Relaxed structures: Bi3Sb2Te2

In Bi3Sb2Te2, every Te atom was replaced by S or Se. Each began in the structure of Bi3Sb2Te2, and the atoms and the lattice relaxed within its symmetry.

Bi3Sb2Te2 (C2/m), relaxed in PBEsol (VASP):
{"group": "C2/m", "cell": {"a": 15.232, "b": 4.472, "c": 7.385, "beta": 109.37}, "sites": [["Bi", "2a", 0, 0, 0], ["Bi", "4i", 0.2042, 0.5, 0.6701], ["Sb", "4i", 0.0845, 0, 0.449], ["Te", "4i", 0.1469, 0.5, 0.0288]]}

Bi3Sb2Te2 (C2/m), relaxed in BEEF-vdW (VASP):
{"group": "C2/m", "cell": {"a": 15.984, "b": 4.553, "c": 7.615, "beta": 109.58}, "sites": [["Bi", "2a", 0, 0, 0], ["Bi", "4i", 0.1949, 0.5, 0.6669], ["Sb", "4i", 0.0803, 0, 0.4476], ["Te", "4i", 0.1435, 0.5, 0.0227]]}

Bi3Sb2S2 (C2/m), relaxed in PBEsol (VASP):
{"group": "C2/m", "cell": {"a": 14.287, "b": 4.209, "c": 7.282, "beta": 109.4}, "sites": [["Bi", "2a", 0, 0, 0], ["Bi", "4i", 0.2141, 0.5, 0.7141], ["S", "4i", 0.1345, 0.5, 0.0097], ["Sb", "4i", 0.0934, 0, 0.4556]]}

Bi3Sb2S2 (C2/m), relaxed in BEEF-vdW (VASP):
{"group": "C2/m", "cell": {"a": 14.778, "b": 4.294, "c": 7.506, "beta": 109.11}, "sites": [["Bi", "2a", 0, 0, 0], ["Bi", "4i", 0.2065, 0.5, 0.7097], ["S", "4i", 0.1301, 0.5, 0.9985], ["Sb", "4i", 0.0913, 0, 0.4548]]}

Bi3Sb2Se2 (C2/m), relaxed in PBEsol (VASP):
{"group": "C2/m", "cell": {"a": 14.614, "b": 4.307, "c": 7.339, "beta": 109.61}, "sites": [["Bi", "2a", 0, 0, 0], ["Bi", "4i", 0.2118, 0.5, 0.6978], ["Sb", "4i", 0.0901, 0, 0.4525], ["Se", "4i", 0.1397, 0.5, 0.0163]]}

Bi3Sb2Se2 (C2/m), relaxed in BEEF-vdW (VASP):
{"group": "C2/m", "cell": {"a": 15.161, "b": 4.401, "c": 7.562, "beta": 109.59}, "sites": [["Bi", "2a", 0, 0, 0], ["Bi", "4i", 0.204, 0.5, 0.6936], ["Sb", "4i", 0.0874, 0, 0.4517], ["Se", "4i", 0.1364, 0.5, 0.0084]]}

Bi3Sb2Se2 (C2/m), held on the lattice of Bi3Sb2Te2, relaxed in r2SCAN (VASP):
{"group": "C2/m", "cell": {"a": 15.764, "b": 4.476, "c": 7.54, "beta": 110.17}, "sites": [["Bi", "2a", 0, 0, 0], ["Bi", "4i", 0.1913, 0.5, 0.6954], ["Sb", "4i", 0.0834, 0, 0.4559], ["Se", "4i", 0.1287, 0.5, 0.0029]]}

Bi3Sb2Se2 (C2/m), held on the lattice of Bi3Sb2Te2, relaxed in PBEsol (VASP):
{"group": "C2/m", "cell": {"a": 15.232, "b": 4.472, "c": 7.385, "beta": 109.37}, "sites": [["Bi", "2a", 0, 0, 0], ["Bi", "4i", 0.2022, 0.5, 0.6997], ["Sb", "4i", 0.0885, 0, 0.4579], ["Se", "4i", 0.1347, 0.5, 0.0158]]}

Bi3Sb2Se2 (C2/m), held on the lattice of Bi3Sb2Te2, relaxed in BEEF-vdW (VASP):
{"group": "C2/m", "cell": {"a": 15.987, "b": 4.552, "c": 7.615, "beta": 109.64}, "sites": [["Bi", "2a", 0, 0, 0], ["Bi", "4i", 0.191, 0.5, 0.697], ["Sb", "4i", 0.0837, 0, 0.4566], ["Se", "4i", 0.1298, 0.5, 0.0078]]}
